V6CSe2 (C2/m)

V6CSe2 was built from Ti6CSe2 (C2/m) by replacing Ti by V.

How was it computed?
Structure relaxed by PBEsol in the program VASP. Relaxed separately: the machine-learned potential PET-OMat-S and r2SCAN (VASP).

Computing times, on virtual CPUs of a shared Intel Xeon server
Method | k-points | One run
PBEsol (VASP) | 10×10×4 | 1.9 min on 8 CPUs
r2SCAN (VASP) | 10×10×4 | 3.4 min on 16 CPUs
HSE06 (VASP) | 5×5×2 | 40 min on 16 CPUs
PET-OMat-S | n/a | under 1 s on 1 CPU
One run is the wall time to compute the 9-atom cell from scratch, at fixed geometry with those k-points, plus any analysis of its bands, orbitals and charges, which differs between methods.

The formation energy's elemental references include diamond-cubic C. The density of states is a broadened average over interpolated bands, and can be 20% or more from the value at the Fermi level itself.

Where are the atoms?
The crystal is monoclinic (C2/m). Its primitive cell in POSCAR format:
V6CSe2
1.0
5.4347 0.1531 -0.0375
4.4806 3.0796 -0.0375
-0.1363 -0.0444 7.1062
C V Se
1 6 2
Direct
0 0 0
0.0317 0.0317 0.7164
0.9683 0.9683 0.2836
0.3662 0.3662 0.5698
0.6338 0.6338 0.4302
0.3794 0.3794 0.95
0.6206 0.6206 0.05
0.2673 0.2673 0.2469
0.7327 0.7327 0.7531

What does the calculation predict?
Method | Formation energy (eV/atom) | Volume per atom (Å³) | Bulk modulus (GPa) | Density of states at E_F (states/eV per atom)
PBEsol | −0.458 | 12.67 | n/a | 0.82
PET-OMat-S | −0.378 | 13.18 | 159 | n/a
r2SCAN | −0.461 | 13.09 | n/a | 0.75

It has no band gap in PBEsol, and the states at the Fermi level are mainly V d.

What is known of its stability?
At 0 K, PET-OMat-S finds no imaginary vibration in a supercell of 72 atoms.